Relaxed structures: Pt5Se6Te4

In Pt5Se6Te4, one Se atom in 12 (site 2 of 3) was replaced by P, As or Br. All runs used one cell of 30 atoms, in which the atoms and the lattice relaxed.

Pt5Se6Te4 (P-1), relaxed in rVV10:
{"group": "P-1", "cell": {"a": 3.95, "b": 6.629, "c": 14.576, "alpha": 101.53, "beta": 90.08, "gamma": 107.33}, "sites": [["Pt", "1b", 0, 0, 0.5], ["Pt", "2i", 0.2007, 0.4008, 0.0945], ["Pt", "2i", 0.3984, 0.7974, 0.7135], ["Se", "2i", 0.0347, 0.0694, 0.1709], ["Se", "2i", 0.2324, 0.4656, 0.7931], ["Se", "2i", 0.3658, 0.7318, 0.0184], ["Te", "2i", 0.1722, 0.3428, 0.4112], ["Te", "2i", 0.4281, 0.8569, 0.3719]]}

P substituting for Se (site 2 of 3) in Pt5Se6Te4 (P-1), 1 in 12, relaxed in rVV10:
30
Lattice="-6.2935 1.9639 0.4696 0.0117 7.8904 0.0056 -4.2246 -1.9883 -13.9191" pbc="T T T"
P -6.099 -0.029 -13.582
Se -5.937 3.922 -13.511
Pt -8.156 -0.019 -12.316
Pt -8.185 3.925 -12.278
Se -4.153 1.954 -11.522
Se -4.197 5.928 -11.498
Se -7.585 1.943 -10.728
Se -7.588 5.904 -10.721
Pt -3.551 -0.011 -9.903
Pt -3.554 3.94 -9.908
Te -5.895 -0.011 -8.506
Te -5.896 3.938 -8.505
Te -2.91 1.963 -8.17
Te -2.913 5.904 -8.169
Pt -5.247 1.96 -6.723
Pt -5.241 5.905 -6.716
Te -7.572 1.96 -5.277
Te -7.579 5.906 -5.275
Te -4.597 3.931 -4.934
Te -4.591 7.87 -4.919
Pt -6.95 3.932 -3.54
Pt -6.949 7.874 -3.533
Se -2.933 5.915 -2.773
Se -2.904 1.97 -2.697
Se -6.36 1.964 -1.924
Se -6.356 5.896 -1.92
Pt -2.306 3.897 -1.13
Pt -2.296 7.928 -1.128
Se -4.556 3.934 0.072
Se -4.54 7.897 0.074

As substituting for Se (site 2 of 3) in Pt5Se6Te4 (P-1), 1 in 12, relaxed in rVV10:
30
Lattice="-6.2954 1.9647 0.477 0.0166 7.9085 0.0072 -4.2142 -1.9979 -13.9397" pbc="T T T"
As -5.951 -0.042 -13.525
Se -5.927 3.924 -13.544
Pt -8.169 -0.025 -12.293
Pt -8.17 3.926 -12.289
Se -4.137 1.954 -11.532
Se -4.207 5.945 -11.502
Se -7.591 1.941 -10.725
Se -7.599 5.909 -10.718
Pt -3.553 -0.013 -9.908
Pt -3.56 3.943 -9.912
Te -5.899 -0.012 -8.51
Te -5.901 3.943 -8.508
Te -2.915 1.964 -8.176
Te -2.917 5.912 -8.177
Pt -5.25 1.962 -6.73
Pt -5.243 5.913 -6.724
Te -7.575 1.967 -5.287
Te -7.579 5.91 -5.282
Te -4.599 3.935 -4.943
Te -4.59 7.882 -4.93
Pt -6.953 7.887 -3.552
Pt -6.948 3.937 -3.544
Se -2.951 5.928 -2.816
Se -2.884 1.973 -2.684
Se -6.362 1.948 -1.942
Se -6.354 5.917 -1.938
Pt -2.292 3.939 -1.156
Pt -2.284 7.908 -1.153
Se -4.523 3.933 0.083
Se -4.511 7.923 0.086

Br substituting for Se (site 2 of 3) in Pt5Se6Te4 (P-1), 1 in 12, relaxed in rVV10:
30
Lattice="-6.3405 1.9754 0.43 0.0064 7.92 0.0056 -4.3494 -1.9928 -14.0133" pbc="T T T"
Se -6.107 3.945 -13.672
Br -5.951 -0.006 -13.555
Pt -8.362 -0.015 -12.361
Pt -8.327 3.945 -12.387
Se -4.219 1.996 -11.538
Se -4.206 5.905 -11.538
Se -7.716 1.964 -10.824
Se -7.685 5.925 -10.825
Pt -3.625 -0.011 -9.946
Pt -3.6 3.953 -9.929
Te -5.98 -0.003 -8.571
Te -5.973 3.948 -8.566
Te -2.983 1.965 -8.209
Te -2.977 5.936 -8.196
Pt -5.331 1.972 -6.781
Pt -5.341 5.931 -6.787
Te -7.696 1.979 -5.377
Te -7.696 5.926 -5.374
Te -4.697 3.967 -4.986
Te -4.7 7.896 -4.989
Pt -7.072 3.954 -3.631
Pt -7.083 7.91 -3.645
Se -2.995 1.977 -2.762
Se -3.008 5.93 -2.787
Se -6.48 1.96 -2.034
Se -6.474 5.943 -2.034
Pt -2.38 4 -1.239
Pt -2.383 7.872 -1.241
Se -4.6 3.96 0.055
Se -4.605 7.917 0.063
